Crystal record: MgNiCuSn (F-43m)

The starting structure is a calculated one from the Open Quantum Materials Database.

Method
r2SCAN: meta-GGA DFT (our DFT code), gave the structure
HSE06: hybrid DFT (our DFT code), relaxed for itself

Computing times, on virtual CPUs of a shared AMD EPYC server
Method | k-points | One run
r2SCAN (our DFT code) | 10×10×10 | 18 s on 1 CPU
r2SCAN+rVV10 (our DFT code) | 10×10×10 | 15 s on 1 CPU
HSE06 (our DFT code) | 8×8×8 | 34 s on 4 CPUs
HSE03 (our DFT code) | 8×8×8 | 34 s on 4 CPUs
PBEsol+DMFT (w2dynamics) | 16×16×16 | not given
One run is the wall time to compute the 4-atom cell from scratch, at fixed geometry with those k-points, plus any analysis of its bands, orbitals and charges, which differs between methods. DMFT's k-points and times are for primitive cells, which can have fewer atoms, and one run covers its bands and all the iterations of its loop.

The properties listed below are for a state with no moment on Ni. The plasma energy is the unscreened one, from the bands' slopes on the Fermi surface, which was sampled on a fine grid of its own, and not on the k-mesh. It is not the plasmon's energy, which is shifted by transitions between bands. Among metals that have been measured, Drude fits to optical data mostly come within 10% of such values for simple and noble metals. They are up to about 40% lower for transition metals and their compounds, and lower still for strongly correlated ones. The resistivity is only the part that phonons cause in a perfect, ordered crystal, by the Boltzmann equation with harmonic phonons and no thermal expansion. ABINIT's is scaled to our DFT code's PBEsol plasma energy. In tests, half of 74 compounds measured 1.1 to 2 times r2SCAN's value, or 1.2 to 2.1 times PBEsol's, in part from their defects. A quarter measured more, carbides often several times as much, and a few about a third less than was computed. HSE06 tends to make a metal's bands too wide and its moments too large, so a GGA is often nearer to measurement.

Structure
The crystal is cubic (F-43m). Its primitive cell in POSCAR format:
MgNiCuSn
1.0
0 3.1036 3.1036
3.1036 0 3.1036
3.1036 3.1036 0
Mg Ni Cu Sn
1 1 1 1
Direct
0 0 0
0.75 0.75 0.75
0.25 0.25 0.25
0.5 0.5 0.5

Properties
Formation energy (eV/atom): r2SCAN gives −0.140, HSE06 gives −0.237
Volume per atom (Å³): r2SCAN gives 14.95, HSE06 gives 15.09
Resistivity from phonons at 300 K (mean over directions), in μΩ cm: r2SCAN gives 10.0
Drude plasma energy (mean over directions), in eV: r2SCAN gives 6.52

It has no band gap in r2SCAN, and the states at the Fermi level are mainly Ni d and Sn p. It has none in HSE06 or HSE03 either. Dynamical mean-field theory (PBEsol+DMFT in w2dynamics; U = 8.5 eV and J = 0.93 eV on Ni d) describes the paramagnet at 600 K. Such results depend on U and J. The paramagnet is a Fermi liquid. It has a mass enhancement of 1.1 and no large unscreened d moment.

Stability
At 0 K, r2SCAN finds no imaginary vibration in a supercell of 256 atoms.